Relaxed structures: Mg3ZnO4

The crystal structure of Mg3ZnO4 was changed from Pm-3m to P4/mmm or R-3m. The composition was held, and the atoms and the lattice relaxed within each structure's symmetry.

Mg3ZnO4 (Pm-3m), relaxed in r2SCAN (VASP):
{"group": "Pm-3m", "cell": {"a": 4.218}, "sites": [["Mg", "3c", 0, 0.5, 0.5], ["O", "1b", 0.5, 0.5, 0.5], ["O", "3d", 0, 0, 0.5], ["Zn", "1a", 0, 0, 0]]}

Mg3ZnO4 (Pm-3m), relaxed in PBEsol+D3 (GPAW):
{"group": "Pm-3m", "cell": {"a": 4.204}, "sites": [["Mg", "3c", 0, 0.5, 0.5], ["O", "1b", 0.5, 0.5, 0.5], ["O", "3d", 0, 0, 0.5], ["Zn", "1a", 0, 0, 0]]}

Mg3ZnO4 (Pm-3m), relaxed in LDA (SIESTA):
{"group": "Pm-3m", "cell": {"a": 4.192}, "sites": [["Mg", "3c", 0, 0.5, 0.5], ["O", "1b", 0.5, 0.5, 0.5], ["O", "3d", 0, 0, 0.5], ["Zn", "1a", 0, 0, 0]]}

Mg3ZnO4 (P4/mmm), relaxed in r2SCAN (VASP):
{"group": "P4/mmm", "cell": {"a": 2.984, "c": 8.43}, "sites": [["Mg", "1a", 0, 0, 0], ["Mg", "2h", 0.5, 0.5, 0.2501], ["O", "1c", 0.5, 0.5, 0], ["O", "1d", 0.5, 0.5, 0.5], ["O", "2g", 0, 0, 0.247], ["Zn", "1b", 0, 0, 0.5]]}

Mg3ZnO4 (P4/mmm), relaxed in PBEsol+D3 (GPAW):
{"group": "P4/mmm", "cell": {"a": 2.974, "c": 8.401}, "sites": [["Mg", "1a", 0, 0, 0], ["Mg", "2h", 0.5, 0.5, 0.2509], ["O", "1c", 0.5, 0.5, 0], ["O", "1d", 0.5, 0.5, 0.5], ["O", "2g", 0, 0, 0.2479], ["Zn", "1b", 0, 0, 0.5]]}

Mg3ZnO4 (R-3m), relaxed in LDA (SIESTA):
{"group": "R-3m", "cell": {"a": 2.968, "c": 28.952}, "sites": [["Mg", "3a", 0, 0, 0], ["Mg", "6c", 0, 0, 0.2499], ["O", "6c", 0, 0, 0.1241], ["O", "6c", 0, 0, 0.375], ["Zn", "3b", 0, 0, 0.5]]}
